Crystal record: LaHBrI (P-3m1)

LaHBrI was derived from YHBrI (P-3m1) by replacing Y by La.

The geometry is from r2SCAN+D3(BJ) (VASP, 520 eV cutoff) under symmetry constraints. Single-point runs followed with G0W0@HSE06 (VASP). Values from rev-vdW-DF2 (VASP) follow a separate relaxation.

Computing times, on virtual CPUs of a shared Intel Xeon server
Method | k-points | One run
r2SCAN+D3(BJ) (VASP) | 8×8×2 | not given
rev-vdW-DF2 (VASP) | 8×8×2 | not given
r2SCAN (GPAW) | 8×8×2 | 37 min on 2 CPUs
MS-B86bl (VASP) | 8×8×2 | not given
HSE06+D3(BJ) (VASP) | 4×4×1 | not given
G0W0@HSE06 (VASP) | 4×4×1 | not given
evGW0@r2SCAN (VASP) | 4×4×1 | not given
G0W0+BSE (VASP) | 7×7×2 | not given
One run is the wall time to compute the 8-atom cell from scratch, at fixed geometry with those k-points, plus any analysis of its bands, orbitals and charges, which differs between methods. Semilocal runs correct the energies, forces and stresses of HSE06+D3(BJ) (VASP) for a coarse k-mesh, and a single run's time leaves them out. The time of a method with +BSE in its name includes its semilocal bands and screening, but not the run whose gap it borrows.

The G0W0@HSE06 gap is rough, as its basis and k-mesh aren't fully converged. Spin-orbit coupling is left out of the properties listed below, though the crystal holds I. The formation energy's elemental references include the Br2 molecule and the I2 molecule.

The crystal is trigonal (P-3m1). Its primitive cell in extended XYZ format, in Å:
8
Lattice="4.1579 0 0 -2.079 3.6009 0 0 0 14.7836" pbc="T T T"
H 0 2.401 3.485
H 2.079 1.2 11.298
Br 0 2.401 13.245
Br 2.079 1.2 1.539
La 0 0 3.45
La 0 0 11.334
I 0 2.401 9.124
I 2.079 1.2 5.66

At 0 K, rev-vdW-DF2 finds no imaginary vibration at the zone centre.

Property | Method and value
Band gap (eV) | r2SCAN+D3(BJ) gives 3.62, G0W0@HSE06 gives 5.37, rev-vdW-DF2 gives 3.08
Formation energy (eV/atom) | r2SCAN+D3(BJ) gives −1.854, rev-vdW-DF2 gives −1.704
Volume per atom (Å³) | r2SCAN+D3(BJ) gives 27.67, rev-vdW-DF2 gives 27.36
Bulk modulus (GPa) | r2SCAN+D3(BJ) gives 23, rev-vdW-DF2 gives 24

In r2SCAN+D3(BJ) the gap is nearly direct; the valence edge is mainly I p; the conduction edge is mainly La f and La d. The self-consistent evGW0@r2SCAN in the program VASP gives a band gap of 6.49 eV.